Relaxed structures: CdZn3S3Te

In CdZn3S3Te, one Cd atom in 6 (next to 1 S and 3 Te) was replaced by Al, Cu or In. All runs used one cell of 48 atoms, in which the atoms and the lattice relaxed.

Al substituting for Cd (next to 1 S and 3 Te) in CdZn3S3Te (P3m1), 1 in 6, relaxed in r2SCAN:
{"group": "P31m", "cell": {"a": 6.881, "c": 26.788}, "sites": [["Al", "1a", 0, 0, 0.5978], ["Cd", "2b", "1/3", "2/3", 0.5915], ["Cd", "3c", 0, 0.333, 0.753], ["S", "1a", 0, 0, 0.0465], ["S", "1a", 0, 0, 0.5093], ["S", "2b", "1/3", "2/3", 0.0465], ["S", "2b", "1/3", "2/3", 0.4989], ["S", "3c", 0, 0.3305, 0.388], ["S", "3c", 0, 0.3332, 0.1604], ["S", "3c", 0, 0.3334, 0.933], ["S", "3c", 0, 0.6662, 0.2739], ["Te", "3c", 0, 0.3226, 0.6463], ["Te", "3c", 0, 0.6662, 0.8083], ["Zn", "1a", 0, 0, 0.1337], ["Zn", "2b", "1/3", "2/3", 0.1338], ["Zn", "3c", 0, 0.3319, 0.4749], ["Zn", "3c", 0, 0.3331, 0.2474], ["Zn", "3c", 0, 0.3334, 0.0202], ["Zn", "3c", 0, 0.6654, 0.361], ["Zn", "3c", 0, "2/3", 0.9072]]}

Al substituting for Cd (next to 1 S and 3 Te) in CdZn3S3Te (P3m1), 1 in 6, relaxed in PBEsol:
{"group": "P31m", "cell": {"a": 6.831, "c": 26.578}, "sites": [["Al", "1a", 0, 0, 0.5975], ["Cd", "2b", "1/3", "2/3", 0.5916], ["Cd", "3c", 0, 0.3318, 0.7526], ["S", "1a", 0, 0, 0.0462], ["S", "1a", 0, 0, 0.5088], ["S", "2b", "1/3", "2/3", 0.0463], ["S", "2b", "1/3", "2/3", 0.4992], ["S", "3c", 0, 0.3308, 0.3882], ["S", "3c", 0, 0.3332, 0.1603], ["S", "3c", 0, 0.3333, 0.9325], ["S", "3c", 0, 0.6662, 0.274], ["Te", "3c", 0, 0.3237, 0.6467], ["Te", "3c", 0, 0.6654, 0.8078], ["Zn", "1a", 0, 0, 0.1338], ["Zn", "2b", "1/3", "2/3", 0.1339], ["Zn", "3c", 0, 0.332, 0.4754], ["Zn", "3c", 0, 0.3331, 0.2477], ["Zn", "3c", 0, 0.3333, 0.0201], ["Zn", "3c", 0, 0.6654, 0.3614], ["Zn", "3c", 0, 0.6667, 0.9072]]}

Cu substituting for Cd (next to 1 S and 3 Te) in CdZn3S3Te (P3m1), 1 in 6, relaxed in r2SCAN:
{"group": "P31m", "cell": {"a": 6.831, "c": 26.684}, "sites": [["Cd", "2b", "1/3", "2/3", 0.5949], ["Cd", "3c", 0, 0.3369, 0.7484], ["Cu", "1a", 0, 0, 0.5916], ["S", "1a", 0, 0, 0.0461], ["S", "1a", 0, 0, 0.508], ["S", "2b", "1/3", "2/3", 0.0461], ["S", "2b", "1/3", "2/3", 0.5017], ["S", "3c", 0, 0.3321, 0.3896], ["S", "3c", 0, 0.3331, 0.9318], ["S", "3c", 0, 0.3333, 0.1607], ["S", "3c", 0, 0.6664, 0.2749], ["Te", "3c", 0, 0.3075, 0.6461], ["Te", "3c", 0, 0.6685, 0.8063], ["Zn", "1a", 0, 0, 0.1341], ["Zn", "2b", "1/3", "2/3", 0.1341], ["Zn", "3c", 0, 0.3262, 0.4774], ["Zn", "3c", 0, 0.3332, 0.2486], ["Zn", "3c", 0, 0.3333, 0.0198], ["Zn", "3c", 0, 0.666, 0.9056], ["Zn", "3c", 0, 0.6662, 0.3629]]}

Cu substituting for Cd (next to 1 S and 3 Te) in CdZn3S3Te (P3m1), 1 in 6, relaxed in PBEsol:
{"group": "P31m", "cell": {"a": 6.77, "c": 26.551}, "sites": [["Cd", "2b", "1/3", "2/3", 0.5948], ["Cd", "3c", 0, 0.3371, 0.7481], ["Cu", "1a", 0, 0, 0.5907], ["S", "1a", 0, 0, 0.0461], ["S", "1a", 0, 0, 0.508], ["S", "2b", "1/3", "2/3", 0.0461], ["S", "2b", "1/3", "2/3", 0.5019], ["S", "3c", 0, 0.3322, 0.3897], ["S", "3c", 0, 0.333, 0.9318], ["S", "3c", 0, 0.3333, 0.1608], ["S", "3c", 0, 0.6664, 0.275], ["Te", "3c", 0, 0.3055, 0.6461], ["Te", "3c", 0, 0.6688, 0.8064], ["Zn", "1a", 0, 0, 0.1342], ["Zn", "2b", "1/3", "2/3", 0.1342], ["Zn", "3c", 0, 0.3267, 0.4774], ["Zn", "3c", 0, 0.3332, 0.2486], ["Zn", "3c", 0, 0.3333, 0.0198], ["Zn", "3c", 0, 0.666, 0.9059], ["Zn", "3c", 0, 0.6662, 0.3629]]}

In substituting for Cd (next to 1 S and 3 Te) in CdZn3S3Te (P3m1), 1 in 6, relaxed in r2SCAN:
{"group": "P31m", "cell": {"a": 6.876, "c": 26.984}, "sites": [["Cd", "2b", "1/3", "2/3", 0.5933], ["Cd", "3c", 0, 0.3371, 0.7554], ["In", "1a", 0, 0, 0.5955], ["S", "1a", 0, 0, 0.0469], ["S", "1a", 0, 0, 0.4955], ["S", "2b", "1/3", "2/3", 0.0469], ["S", "2b", "1/3", "2/3", 0.5], ["S", "3c", 0, 0.3334, 0.1599], ["S", "3c", 0, 0.3336, 0.9342], ["S", "3c", 0, 0.3352, 0.3855], ["S", "3c", 0, 0.667, 0.2725], ["Te", "3c", 0, 0.3374, 0.6518], ["Te", "3c", 0, 0.669, 0.8106], ["Zn", "1a", 0, 0, 0.1336], ["Zn", "2b", "1/3", "2/3", 0.1336], ["Zn", "3c", 0, 0.3334, 0.0209], ["Zn", "3c", 0, 0.3335, 0.2464], ["Zn", "3c", 0, 0.3343, 0.472], ["Zn", "3c", 0, 0.6669, 0.9085], ["Zn", "3c", 0, 0.6675, 0.3591]]}

In substituting for Cd (next to 1 S and 3 Te) in CdZn3S3Te (P3m1), 1 in 6, relaxed in PBEsol:
{"group": "P31m", "cell": {"a": 6.804, "c": 26.876}, "sites": [["Cd", "2b", "1/3", "2/3", 0.5933], ["Cd", "3c", 0, 0.3401, 0.7546], ["In", "1a", 0, 0, 0.5938], ["S", "1a", 0, 0, 0.047], ["S", "1a", 0, 0, 0.4941], ["S", "2b", "1/3", "2/3", 0.047], ["S", "2b", "1/3", "2/3", 0.5004], ["S", "3c", 0, 0.3334, 0.16], ["S", "3c", 0, 0.3335, 0.9344], ["S", "3c", 0, 0.3357, 0.3855], ["S", "3c", 0, 0.6671, 0.2725], ["Te", "3c", 0, 0.3367, 0.652], ["Te", "3c", 0, 0.6711, 0.8109], ["Zn", "1a", 0, 0, 0.1338], ["Zn", "2b", "1/3", "2/3", 0.1338], ["Zn", "3c", 0, 0.3334, 0.0211], ["Zn", "3c", 0, 0.3335, 0.2465], ["Zn", "3c", 0, 0.3353, 0.472], ["Zn", "3c", 0, "2/3", 0.9088], ["Zn", "3c", 0, 0.6679, 0.3592]]}
